Tetragonal Hg2MoO4 from first principles

Hg2MoO4 was derived from Cd2CrO4 (I4/mmm; itself made from Sr2VO4 by substitution) by replacing Cd by Hg, then replacing Cr by Mo.

Structure relaxed by PBE in the program VASP.

Computing times, on virtual CPUs of a shared server
Method | k-points | One run
PBE (VASP) | 10×10×10 | 63 s on 4 CPUs
r2SCAN (VASP) | 10×10×10 | 3.3 min on 4 CPUs
One run is the wall time to compute the 7-atom cell from scratch, at fixed geometry with those k-points, plus any analysis of its bands, orbitals and charges, which differs between methods.

A machine-learned potential finds that this structure, once disturbed, distorts and gains at least 221 meV per atom. The density of states is a broadened average over interpolated bands, and can be 20% or more from the value at the Fermi level itself.

data_Hg2MoO4
_symmetry_space_group_name_H-M 'I4/mmm'
_symmetry_Int_Tables_number 139
_cell_length_a 3.794
_cell_length_b 3.794
_cell_length_c 14.849
_cell_angle_alpha 90
_cell_angle_beta 90
_cell_angle_gamma 90
loop_
_atom_site_label
_atom_site_fract_x
_atom_site_fract_y
_atom_site_fract_z
O1 0 0 0.1308
O2 0 0.5 0
Mo1 0 0 0
Hg1 0 0 0.3133

Formation energy (eV/atom): PBE gives −0.972
Volume per atom (Å³): PBE gives 15.27
Density of states at E_F (states/eV per atom): PBE gives 0.41

It has no band gap in PBE, and the states at the Fermi level are mainly Hg s and O p. The machine-learned potential MACE-MPA-0 has no result, as it relaxes the parent to another structure.